Relaxed structures: LiNbS2

One point defect at a time was put into LiNbS2: Nb vacancy; Li-on-Nb antisite. The perfect cell has 32 atoms. Its lattice was held, and the atoms relaxed.

A neutral Nb vacancy in LiNbS2 (P63/mmc), 32-atom cell, spin-polarized, relaxed in PBE (GPAW):
{"group": "P-6m2", "cell": {"a": 6.741, "c": 12.941}, "sites": [["Li", "2g", 0, 0, 0.2426], ["Li", "6n", 0.0134, 0.5067, 0.2494], ["Nb", "1b", 0, 0, 0.5], ["Nb", "3j", 0.0196, 0.5098, 0], ["Nb", "3k", 0.5005, 0.0011, 0.5], ["S", "2h", "1/3", "2/3", 0.3798], ["S", "2i", "2/3", "1/3", 0.1164], ["S", "6n", 0.1683, 0.3366, 0.1222], ["S", "6n", 0.333, 0.1665, 0.3783]]}

A neutral Li-on-Nb antisite in LiNbS2 (P63/mmc), 32-atom cell, spin-polarized, relaxed in PBE (GPAW):
{"group": "P-6m2", "cell": {"a": 6.741, "c": 12.941}, "sites": [["Li", "1a", 0, 0, 0], ["Li", "2g", 0, 0, 0.2457], ["Li", "6n", 0.0103, 0.5052, 0.2491], ["Nb", "1b", 0, 0, 0.5], ["Nb", "3j", 0.0134, 0.5067, 0], ["Nb", "3k", 0.5003, 0.0007, 0.5], ["S", "2h", "1/3", "2/3", 0.3795], ["S", "2i", "2/3", "1/3", 0.1173], ["S", "6n", 0.1676, 0.3353, 0.1224], ["S", "6n", 0.3333, 0.1666, 0.3785]]}
